Relaxed structures: Pd3Ag2Sb

Superlattices of Pd3Ag2Sb and Pd3Cu2Sb were built with (100) interfaces. Each has n planes of Ag and then n of Cu, and n was varied. Indices refer to the conventional cell of the ordered crystal (Cmmm). Each stands free: its atoms and lattice relaxed, so the two kinds of layer share one in-plane lattice. The two pure crystals are given unstrained, in the same structure.

Pd3CuAgSb (Pmmm), 1 + 1 superlattice, relaxed in PBEsol:
{"group": "Pmmm", "cell": {"a": 3.804, "b": 4.06, "c": 11.941}, "sites": [["Ag", "2t", 0.5, 0.5, 0.3211], ["Cu", "2s", 0.5, 0, 0.1694], ["Pd", "1a", 0, 0, 0], ["Pd", "1g", 0, 0.5, 0.5], ["Pd", "2q", 0, 0, 0.3283], ["Pd", "2r", 0, 0.5, 0.1599], ["Sb", "1d", 0.5, 0, 0.5], ["Sb", "1f", 0.5, 0.5, 0]]}

Pd3CuAgSb (Pmmm), 1 + 1 superlattice, relaxed in HSE06:
{"group": "Pmmm", "cell": {"a": 3.752, "b": 4.174, "c": 12.149}, "sites": [["Ag", "2t", 0.5, 0.5, 0.3202], ["Cu", "2s", 0.5, 0, 0.1705], ["Pd", "1a", 0, 0, 0], ["Pd", "1g", 0, 0.5, 0.5], ["Pd", "2q", 0, 0, 0.3328], ["Pd", "2r", 0, 0.5, 0.1568], ["Sb", "1d", 0.5, 0, 0.5], ["Sb", "1f", 0.5, 0.5, 0]]}

Pd3CuAgSb (Pmma), 2 + 2 superlattice, relaxed in PBEsol:
{"group": "Pmma", "cell": {"a": 12.08, "b": 3.763, "c": 8.124}, "sites": [["Ag", "4j", 0.0751, 0.5, 0.6282], ["Cu", "4j", 0.0744, 0.5, 0.1189], ["Pd", "2e", 0.25, 0, 0.1197], ["Pd", "2e", 0.25, 0, 0.6262], ["Pd", "4i", 0.0815, 0, 0.8829], ["Pd", "4i", 0.089, 0, 0.3636], ["Sb", "2f", 0.25, 0.5, 0.3669], ["Sb", "2f", 0.25, 0.5, 0.8794]]}

Pd3CuAgSb (Pmma), 2 + 2 superlattice, relaxed in HSE06:
{"group": "Pmma", "cell": {"a": 12.367, "b": 3.69, "c": 8.357}, "sites": [["Ag", "4j", 0.0735, 0.5, 0.6277], ["Cu", "4j", 0.0741, 0.5, 0.1196], ["Pd", "2e", 0.25, 0, 0.1186], ["Pd", "2e", 0.25, 0, 0.627], ["Pd", "4i", 0.0846, 0, 0.884], ["Pd", "4i", 0.0935, 0, 0.3622], ["Sb", "2f", 0.25, 0.5, 0.3677], ["Sb", "2f", 0.25, 0.5, 0.8781]]}

Pd3Cu2Sb (Cmmm), relaxed in PBEsol:
{"group": "Cmmm", "cell": {"a": 3.978, "b": 11.685, "c": 3.747}, "sites": [["Cu", "4j", 0, 0.1759, 0.5], ["Pd", "2a", 0, 0, 0], ["Pd", "4i", 0, 0.3311, 0], ["Sb", "2c", 0, 0.5, 0.5]]}

Pd3Cu2Sb (Cmmm), relaxed in HSE06:
{"group": "Cmmm", "cell": {"a": 4.069, "b": 11.791, "c": 3.731}, "sites": [["Cu", "4j", 0, 0.1757, 0.5], ["Pd", "2a", 0, 0, 0], ["Pd", "4i", 0, 0.3334, 0], ["Sb", "2c", 0, 0.5, 0.5]]}
